TaAg2 (P6422)

TaAg2 was built from TaRu2 (P6422; itself made from WAl2 by substitution) by replacing Ru by Ag.

Structure relaxed by r2SCAN in the program VASP. Also run on that structure: all-electron WC (Elk). Relaxed separately: PBEsol (VASP) and the machine-learned potential PET-MAD-S 1.6.

Computing times, on virtual CPUs of a shared Intel Xeon server
Method | k-points | One run
r2SCAN (VASP) | 7×7×5 | not given
PBEsol (VASP) | 7×7×5 | not given
WC (Elk) | 7×7×5 | 12 min on 4 CPUs
PET-MAD-S 1.6 | n/a | under 1 s on 1 CPU
One run is the wall time to compute the 9-atom cell from scratch, at fixed geometry with those k-points, plus any analysis of its bands, orbitals and charges, which differs between methods.

A machine-learned potential finds that this structure, once disturbed, distorts and gains at least 142 meV per atom. The density of states is a broadened average over interpolated bands, and can be 20% or more from the value at the Fermi level itself.

{"space_group": "P6422 (No. 181)", "abc_angstrom": [4.934, 4.934, 7.444], "angles": [90, 90, 120], "sites": [["Ag", "6j", 0.1629, 0.3257, 0.5], ["Ta", "3d", 0.5, 0, 0.5]]}

At 0 K, PET-MAD-S 1.6 finds it unstable against strain. In r2SCAN it is unstable against its elements.

Method | Formation energy (eV/atom) | Volume per atom (Å³) | Density of states at E_F (states/eV per atom)
r2SCAN | 0.594 | 17.43 | 0.56
PBEsol | 0.506 | 17.00 | 0.64
PET-MAD-S 1.6 | 0.574 | 17.32 | n/a
WC | n/a | n/a | 0.65

It has no band gap in r2SCAN, and the states at the Fermi level are mainly Ta d.